Relaxed structures: PbSnSSe

Biaxial strain was applied to PbSnSSe in the (0001) plane. Positive strain is tensile. Indices refer to the conventional cell of the ordered crystal (R-3m). The atoms and the rest of the lattice relaxed, so that the only stress is the imposed one.

PbSnSSe (R-3m), relaxed in HSE06:
{"group": "R-3m", "cell": {"a": 4.237, "c": 41.543}, "sites": [["Pb", "3a", 0, 0, 0], ["Pb", "3b", 0, 0, 0.5], ["S", "6c", 0, 0, 0.1252], ["Se", "6c", 0, 0, 0.3779], ["Sn", "6c", 0, 0, 0.2468]]}

PbSnSSe (R-3m), -1% biaxial strain in the (0001) plane, relaxed in r2SCAN:
{"group": "R-3m", "cell": {"a": 4.198, "c": 41.968}, "sites": [["Pb", "3a", 0, 0, 0], ["Pb", "3b", 0, 0, 0.5], ["S", "6c", 0, 0, 0.1251], ["Se", "6c", 0, 0, 0.378], ["Sn", "6c", 0, 0, 0.2468]]}

PbSnSSe (R-3m), -1% biaxial strain in the (0001) plane, relaxed in PBEsol:
{"group": "R-3m", "cell": {"a": 4.145, "c": 41.48}, "sites": [["Pb", "3a", 0, 0, 0], ["Pb", "3b", 0, 0, 0.5], ["S", "6c", 0, 0, 0.1252], ["Se", "6c", 0, 0, 0.3781], ["Sn", "6c", 0, 0, 0.2467]]}

PbSnSSe (R-3m), -1% biaxial strain in the (0001) plane, relaxed in r2SCAN+rVV10:
{"group": "R-3m", "cell": {"a": 4.174, "c": 41.747}, "sites": [["Pb", "3a", 0, 0, 0], ["Pb", "3b", 0, 0, 0.5], ["S", "6c", 0, 0, 0.1251], ["Se", "6c", 0, 0, 0.378], ["Sn", "6c", 0, 0, 0.2468]]}

PbSnSSe (R-3m), -1% biaxial strain in the (0001) plane, relaxed in HSE06:
{"group": "R-3m", "cell": {"a": 4.194, "c": 41.938}, "sites": [["Pb", "3a", 0, 0, 0], ["Pb", "3b", 0, 0, 0.5], ["S", "6c", 0, 0, 0.1252], ["Se", "6c", 0, 0, 0.3778], ["Sn", "6c", 0, 0, 0.2469]]}

PbSnSSe (R-3m), -2% biaxial strain in the (0001) plane, relaxed in r2SCAN:
{"group": "R-3m", "cell": {"a": 4.155, "c": 42.387}, "sites": [["Pb", "3a", 0, 0, 0], ["Pb", "3b", 0, 0, 0.5], ["S", "6c", 0, 0, 0.1251], ["Se", "6c", 0, 0, 0.378], ["Sn", "6c", 0, 0, 0.2469]]}

PbSnSSe (R-3m), -2% biaxial strain in the (0001) plane, relaxed in PBEsol:
{"group": "R-3m", "cell": {"a": 4.103, "c": 41.92}, "sites": [["Pb", "3a", 0, 0, 0], ["Pb", "3b", 0, 0, 0.5], ["S", "6c", 0, 0, 0.1251], ["Se", "6c", 0, 0, 0.3781], ["Sn", "6c", 0, 0, 0.2467]]}

PbSnSSe (R-3m), -2% biaxial strain in the (0001) plane, relaxed in r2SCAN+rVV10:
{"group": "R-3m", "cell": {"a": 4.132, "c": 42.181}, "sites": [["Pb", "3a", 0, 0, 0], ["Pb", "3b", 0, 0, 0.5], ["S", "6c", 0, 0, 0.1251], ["Se", "6c", 0, 0, 0.378], ["Sn", "6c", 0, 0, 0.2469]]}

PbSnSSe (R-3m), -2% biaxial strain in the (0001) plane, relaxed in HSE06:
{"group": "R-3m", "cell": {"a": 4.152, "c": 42.424}, "sites": [["Pb", "3a", 0, 0, 0], ["Pb", "3b", 0, 0, 0.5], ["S", "6c", 0, 0, 0.1252], ["Se", "6c", 0, 0, 0.3778], ["Sn", "6c", 0, 0, 0.2469]]}

PbSnSSe (R-3m), -3% biaxial strain in the (0001) plane, relaxed in r2SCAN:
{"group": "R-3m", "cell": {"a": 4.113, "c": 42.817}, "sites": [["Pb", "3a", 0, 0, 0], ["Pb", "3b", 0, 0, 0.5], ["S", "6c", 0, 0, 0.1251], ["Se", "6c", 0, 0, 0.378], ["Sn", "6c", 0, 0, 0.2469]]}

PbSnSSe (R-3m), -3% biaxial strain in the (0001) plane, relaxed in PBEsol:
{"group": "R-3m", "cell": {"a": 4.061, "c": 42.373}, "sites": [["Pb", "3a", 0, 0, 0], ["Pb", "3b", 0, 0, 0.5], ["S", "6c", 0, 0, 0.1251], ["Se", "6c", 0, 0, 0.3781], ["Sn", "6c", 0, 0, 0.2468]]}

PbSnSSe (R-3m), -3% biaxial strain in the (0001) plane, relaxed in r2SCAN+rVV10:
{"group": "R-3m", "cell": {"a": 4.09, "c": 42.636}, "sites": [["Pb", "3a", 0, 0, 0], ["Pb", "3b", 0, 0, 0.5], ["S", "6c", 0, 0, 0.1251], ["Se", "6c", 0, 0, 0.378], ["Sn", "6c", 0, 0, 0.2469]]}

PbSnSSe (R-3m), -3% biaxial strain in the (0001) plane, relaxed in HSE06:
{"group": "R-3m", "cell": {"a": 4.11, "c": 42.872}, "sites": [["Pb", "3a", 0, 0, 0], ["Pb", "3b", 0, 0, 0.5], ["S", "6c", 0, 0, 0.1251], ["Se", "6c", 0, 0, 0.3779], ["Sn", "6c", 0, 0, 0.247]]}

PbSnSSe (R-3m), -3% biaxial strain in the (0001) plane, other dimensions held, relaxed in r2SCAN:
{"group": "R-3m", "cell": {"a": 4.113, "c": 41.548}, "sites": [["Pb", "3a", 0, 0, 0], ["Pb", "3b", 0, 0, 0.5], ["S", "6c", 0, 0, 0.1251], ["Se", "6c", 0, 0, 0.3781], ["Sn", "6c", 0, 0, 0.2468]]}

PbSnSSe (R-3m), -3% biaxial strain in the (0001) plane, other dimensions held, relaxed in PBEsol:
{"group": "R-3m", "cell": {"a": 4.061, "c": 41.039}, "sites": [["Pb", "3a", 0, 0, 0], ["Pb", "3b", 0, 0, 0.5], ["S", "6c", 0, 0, 0.1251], ["Se", "6c", 0, 0, 0.3783], ["Sn", "6c", 0, 0, 0.2466]]}

PbSnSSe (R-3m), -3% biaxial strain in the (0001) plane, other dimensions held, relaxed in r2SCAN+rVV10:
{"group": "R-3m", "cell": {"a": 4.09, "c": 41.314}, "sites": [["Pb", "3a", 0, 0, 0], ["Pb", "3b", 0, 0, 0.5], ["S", "6c", 0, 0, 0.1251], ["Se", "6c", 0, 0, 0.3782], ["Sn", "6c", 0, 0, 0.2468]]}

PbSnSSe (R-3m), -3% biaxial strain in the (0001) plane, other dimensions held, relaxed in HSE06:
{"group": "R-3m", "cell": {"a": 4.11, "c": 41.542}, "sites": [["Pb", "3a", 0, 0, 0], ["Pb", "3b", 0, 0, 0.5], ["S", "6c", 0, 0, 0.1251], ["Se", "6c", 0, 0, 0.378], ["Sn", "6c", 0, 0, 0.2468]]}
